Relaxed structures: PdGe

Biaxial strain was applied to PdGe in the (001) plane. Positive strain is tensile. The atoms and the rest of the lattice relaxed, so that the only stress is the imposed one.

PdGe (Pnma), relaxed in BEEF-vdW (VASP):
{"group": "Pnma", "cell": {"a": 5.919, "b": 3.571, "c": 6.415}, "sites": [["Ge", "4c", 0.185, 0.25, 0.4243], ["Pd", "4c", 0.004, 0.25, 0.8101]]}

PdGe (Pnma), -1.2% biaxial strain in the (001) plane, relaxed in r2SCAN (VASP):
{"group": "Pnma", "cell": {"a": 5.684, "b": 3.54, "c": 6.351}, "sites": [["Ge", "4c", 0.1833, 0.25, 0.4237], ["Pd", "4c", 0.0034, 0.25, 0.8096]]}

PdGe (Pnma), -1.2% biaxial strain in the (001) plane, relaxed in PBEsol (VASP):
{"group": "Pnma", "cell": {"a": 5.651, "b": 3.525, "c": 6.289}, "sites": [["Ge", "4c", 0.1823, 0.25, 0.4221], ["Pd", "4c", 0.0052, 0.25, 0.8116]]}

PdGe (Pnma), -1.2% biaxial strain in the (001) plane, relaxed in BEEF-vdW (VASP):
{"group": "Pnma", "cell": {"a": 5.847, "b": 3.527, "c": 6.509}, "sites": [["Ge", "4c", 0.1838, 0.25, 0.4269], ["Pd", "4c", 0.0039, 0.25, 0.8104]]}

PdGe (Pnma), -2.4% biaxial strain in the (001) plane, relaxed in r2SCAN (VASP):
{"group": "Pnma", "cell": {"a": 5.614, "b": 3.497, "c": 6.438}, "sites": [["Ge", "4c", 0.1822, 0.25, 0.4261], ["Pd", "4c", 0.0036, 0.25, 0.8099]]}

PdGe (Pnma), -2.4% biaxial strain in the (001) plane, relaxed in PBEsol (VASP):
{"group": "Pnma", "cell": {"a": 5.583, "b": 3.482, "c": 6.379}, "sites": [["Ge", "4c", 0.1814, 0.25, 0.4246], ["Pd", "4c", 0.005, 0.25, 0.8117]]}

PdGe (Pnma), -2.4% biaxial strain in the (001) plane, relaxed in BEEF-vdW (VASP):
{"group": "Pnma", "cell": {"a": 5.776, "b": 3.484, "c": 6.606}, "sites": [["Ge", "4c", 0.1828, 0.25, 0.429], ["Pd", "4c", 0.0036, 0.25, 0.8106]]}

PdGe (Pnma), -3.6% biaxial strain in the (001) plane, relaxed in r2SCAN (VASP):
{"group": "Pnma", "cell": {"a": 5.545, "b": 3.454, "c": 6.54}, "sites": [["Ge", "4c", 0.1817, 0.25, 0.4284], ["Pd", "4c", 0.0033, 0.25, 0.8099]]}

PdGe (Pnma), -3.6% biaxial strain in the (001) plane, relaxed in PBEsol (VASP):
{"group": "Pnma", "cell": {"a": 5.514, "b": 3.439, "c": 6.482}, "sites": [["Ge", "4c", 0.1807, 0.25, 0.4271], ["Pd", "4c", 0.0047, 0.25, 0.8115]]}

PdGe (Pnma), -3.6% biaxial strain in the (001) plane, relaxed in BEEF-vdW (VASP):
{"group": "Pnma", "cell": {"a": 5.705, "b": 3.441, "c": 6.71}, "sites": [["Ge", "4c", 0.1819, 0.25, 0.4315], ["Pd", "4c", 0.0031, 0.25, 0.8107]]}

PdGe (Pnma), -3.6% biaxial strain in the (001) plane, other dimensions held, relaxed in r2SCAN (VASP):
{"group": "Pnma", "cell": {"a": 5.545, "b": 3.454, "c": 6.266}, "sites": [["Ge", "4c", 0.1787, 0.25, 0.4254], ["Pd", "4c", 0.0065, 0.25, 0.8124]]}

PdGe (Pnma), -3.6% biaxial strain in the (001) plane, other dimensions held, relaxed in PBEsol (VASP):
{"group": "Pnma", "cell": {"a": 5.514, "b": 3.439, "c": 6.203}, "sites": [["Ge", "4c", 0.1778, 0.25, 0.4238], ["Pd", "4c", 0.0079, 0.25, 0.814]]}

PdGe (Pnma), -3.6% biaxial strain in the (001) plane, other dimensions held, relaxed in BEEF-vdW (VASP):
{"group": "Pnma", "cell": {"a": 5.705, "b": 3.441, "c": 6.417}, "sites": [["Ge", "4c", 0.1793, 0.25, 0.4289], ["Pd", "4c", 0.0067, 0.25, 0.8127]]}
